Relaxed structures: LaAuAs

One point defect at a time was put into LaAuAs: La vacancy; As-on-Au antisite; C interstitial. The perfect cell has 27 atoms. Its lattice was held, and the atoms relaxed.

LaAuAs (P3m1), relaxed in r2SCAN:
{"group": "P3m1", "cell": {"a": 4.402, "c": 4.299}, "sites": [["As", "1b", "1/3", "2/3", 0.5525], ["Au", "1c", "2/3", "1/3", 0.4389], ["La", "1a", 0, 0, 0.9995]]}

A neutral La vacancy in LaAuAs (P3m1), 27-atom cell, relaxed in r2SCAN:
{"group": "R3m", "cell": {"a": 13.205, "c": 12.897}, "sites": [["As", "9b", 0.1083, 0.5541, 0.8499], ["As", "9b", 0.1104, 0.2208, 0.5182], ["As", "9b", 0.111, 0.222, 0.8388], ["Au", "9b", 0.2204, 0.1102, 0.4787], ["Au", "9b", 0.2205, 0.4411, 0.4815], ["Au", "9b", 0.221, 0.1105, 0.1598], ["La", "3a", 0, 0, 0.3273], ["La", "3a", 0, 0, 0.67], ["La", "18c", 0.0011, 0.3306, 0.9992]]}

A neutral La vacancy in LaAuAs (P3m1), 27-atom cell, relaxed in PBEsol:
{"group": "R3m", "cell": {"a": 13.148, "c": 12.487}, "sites": [["As", "9b", 0.1096, 0.5548, 0.8479], ["As", "9b", 0.1103, 0.2206, 0.513], ["As", "9b", 0.111, 0.2221, 0.8393], ["Au", "9b", 0.2209, 0.1104, 0.1579], ["Au", "9b", 0.2211, 0.4423, 0.4832], ["Au", "9b", 0.2216, 0.1108, 0.4871], ["La", "3a", 0, 0, 0.3271], ["La", "3a", 0, 0, 0.6706], ["La", "18c", 0.0007, 0.3308, 0.9983]]}

A neutral As-on-Au antisite in LaAuAs (P3m1), 27-atom cell, relaxed in r2SCAN (doubtful: a reported test of magnetic order or of stability may not show what is said of it):
27
Lattice="6.6026 3.812 -4.2989 0 -7.624 -4.2989 -6.6026 3.812 -4.2989" pbc="T T T"
As -0.013 3.037 -10.765
Au -2.223 -1.405 -10.75
Au 2.191 -1.402 -10.747
La -0.017 0.122 -8.663
La -2.111 3.755 -8.665
La 2.089 3.759 -8.669
La -2.351 -3.792 -8.57
La 2.317 -3.783 -8.564
La 4.454 -0.045 -8.566
La 6.586 -3.688 -8.513
Au -0.015 -5.07 -6.961
As -2.169 1.221 -6.553
As 2.137 1.222 -6.567
Au -4.279 2.58 -6.607
Au 4.246 2.575 -6.577
As -0.015 5.026 -6.571
As -4.405 -2.693 -6.414
As 4.377 -2.693 -6.414
Au -2.24 -1.315 -6.436
Au 2.211 -1.31 -6.413
As -0.016 -2.563 -6.344
Au -0.01 2.542 -5.827
La 2.12 -3.858 -4.27
La -0.023 -0.112 -4.311
As -0.015 -2.158 -2.021
As -2.166 1.272 -2.013
As 2.133 1.272 -2.007

A neutral As-on-Au antisite in LaAuAs (P3m1), 27-atom cell, relaxed in PBEsol (doubtful: a reported test of magnetic order or of stability may not show what is said of it):
27
Lattice="6.5739 3.7954 -4.1622 0 -7.5909 -4.1622 -6.5739 3.7954 -4.1622" pbc="T T T"
Au -2.214 -1.359 -10.414
Au 2.18 -1.358 -10.411
As 0.005 2.855 -10.415
La -0.018 0.137 -8.376
La -2.086 3.728 -8.368
La 2.074 3.739 -8.369
La -2.334 -3.758 -8.308
La 2.297 -3.743 -8.299
Au -0.015 -5.051 -6.726
As -2.181 1.232 -6.323
As 2.146 1.234 -6.343
Au -4.305 2.561 -6.346
Au 4.266 2.556 -6.306
As -0.015 5.029 -6.335
As -4.372 -2.642 -6.198
As 4.342 -2.638 -6.197
As -0.016 -2.545 -6.182
Au -2.216 -1.291 -6.243
Au 2.184 -1.282 -6.21
Au -0.01 2.529 -5.689
La -0.029 -0.118 -4.168
La -0.016 -7.456 -4.107
La -2.106 -3.852 -4.134
La 2.082 -3.852 -4.141
As -0.019 -2.258 -1.982
As -2.169 1.27 -1.996
As 2.136 1.27 -1.99

A neutral C interstitial in LaAuAs (P3m1), 27-atom cell, relaxed in r2SCAN:
{"group": "R3m", "cell": {"a": 13.205, "c": 12.897}, "sites": [["As", "3a", 0, 0, 0.3114], ["As", "3a", 0, 0, 0.6261], ["As", "3a", 0, 0, 0.9186], ["As", "18c", 0.0017, 0.3344, 0.6225], ["Au", "9b", 0.1053, 0.5526, 0.5835], ["Au", "9b", 0.1104, 0.2208, 0.2718], ["Au", "9b", 0.1108, 0.2216, 0.5821], ["C", "3a", 0, 0, 0.0682], ["La", "9b", 0.208, 0.104, 0.1058], ["La", "9b", 0.2203, 0.4405, 0.1096], ["La", "9b", 0.2214, 0.4428, 0.437]]}

A neutral C interstitial in LaAuAs (P3m1), 27-atom cell, relaxed in PBEsol:
{"group": "R3m", "cell": {"a": 13.148, "c": 12.487}, "sites": [["As", "3a", 0, 0, 0.314], ["As", "3a", 0, 0, 0.6244], ["As", "3a", 0, 0, 0.9189], ["As", "18c", 0.0012, 0.334, 0.6184], ["Au", "9b", 0.1067, 0.5534, 0.5846], ["Au", "9b", 0.1098, 0.2196, 0.274], ["Au", "9b", 0.1105, 0.2211, 0.5865], ["C", "3a", 0, 0, 0.0746], ["La", "9b", 0.2098, 0.1049, 0.1049], ["La", "9b", 0.2192, 0.4383, 0.1089], ["La", "9b", 0.2211, 0.4422, 0.4365]]}
